Computed properties of PdAuCuZn (Pmmm)

This crystal was modelled from RhAuCuZn (Pmmm) by replacing Rh by Pd.

How was it computed?
Our DFT code relaxed the cell in PBEsol, with our DFT code's soft PAW datasets, plane waves to 420 eV, Gaussian smearing of 0.1 eV. A copy was also relaxed with the machine-learned potential SevenNet-l3i5.

Computing times, on virtual CPUs of a shared AMD EPYC server
Method | k-points | One run
PBEsol (our DFT code) | 10×9×9 | 38 s on 1 CPU
r2SCAN (our DFT code) | 10×9×9 | 54 s on 1 CPU
rMS-RPBEl (VASP) | 10×9×9 | not given
HSE06 (our DFT code) | 8×7×7 | 46 s on 2 CPUs
SevenNet-l3i5 | n/a | under 1 s on 1 CPU
One run is the wall time to compute the 4-atom cell from scratch, at fixed geometry with those k-points, plus any analysis of its bands, orbitals and charges, which differs between methods.

The plasma energy is the unscreened one, from the bands' slopes on the Fermi surface, which was sampled on a fine grid of its own, and not on the k-mesh. It is not the plasmon's energy, which is shifted by transitions between bands. Among metals that have been measured, Drude fits to optical data mostly come within 10% of such values for simple and noble metals. They are up to about 40% lower for transition metals and their compounds, and lower still for strongly correlated ones. The mean over directions is a root mean square. Spin-orbit coupling can matter with Au: in tests on metals with 5d elements, it lowered the plasma energy by 5% typically and 17% at most. The resistivity is only the part that phonons cause in a perfect, ordered crystal, by the Boltzmann equation with harmonic phonons and no thermal expansion. In tests, half of 74 compounds measured 1.1 to 2 times r2SCAN's value, or 1.2 to 2.1 times PBEsol's, in part from their defects. A quarter measured more, carbides often several times as much, and a few about a third less than was computed. Spin-orbit coupling is left out, and can matter with Au: in tests with Ta, W, Re, Ir and Pt, leaving it out put the resistivity 4 to 36% low. The mean over directions is the inverse of the mean conductivity, and is near a polycrystal's value.

Where are the atoms?
The crystal is orthorhombic (Pmmm). Its primitive cell in POSCAR format:
PdAuCuZn
1.0
3.6169 0 0
0 3.8624 0
0 0 4.0014
Cu Zn Pd Au
1 1 1 1
Direct
0.5 0 0.5
0.5 0.5 0
0 0 0
0 0.5 0.5

What does the calculation predict?
Method | Formation energy (eV/atom) | Volume per atom (Å³) | Resistivity from phonons at 300 K (mean over directions), in μΩ cm | Drude plasma energy (mean over directions), in eV
PBEsol | −0.317 | 13.97 | 4.88 | 5.82
SevenNet-l3i5 | −0.288 | 14.80 | n/a | n/a

It has no band gap in PBEsol. It has none in HSE06 either.

What is known of its stability?
At 0 K, PBEsol finds no imaginary vibration in a supercell of 192 atoms, though SevenNet-l3i5 finds a vibration that is very soft or unstable.